Relaxed structures: GeCo

In GeCo, the spins of the Co atoms were started parallel, alternating in sign from one plane of Co to the next, or absent. The atoms, the lattice and the sizes of the moments relaxed in each state.

GeCo (Pm-3m), spins ferromagnetic, relaxed in PBE (GPAW):
{"group": "Pm-3m", "cell": {"a": 2.932}, "sites": [["Co", "1b", 0.5, 0.5, 0.5], ["Ge", "1a", 0, 0, 0]]}

GeCo (started in Pm-3m), spins alternating (001) planes, relaxed in PBE (GPAW):
{"group": "P4/mmm", "cell": {"a": 2.879, "c": 3.025}, "sites": [["Co", "1d", 0.5, 0.5, 0.5], ["Ge", "1a", 0, 0, 0]]}

GeCo (Pm-3m), spins alternating (111) planes, relaxed in PBE (GPAW):
{"group": "Pm-3m", "cell": {"a": 2.918}, "sites": [["Co", "1b", 0.5, 0.5, 0.5], ["Ge", "1a", 0, 0, 0]]}

GeCo (Pm-3m), no spin, relaxed in PBE (GPAW):
{"group": "Pm-3m", "cell": {"a": 2.917}, "sites": [["Co", "1b", 0.5, 0.5, 0.5], ["Ge", "1a", 0, 0, 0]]}
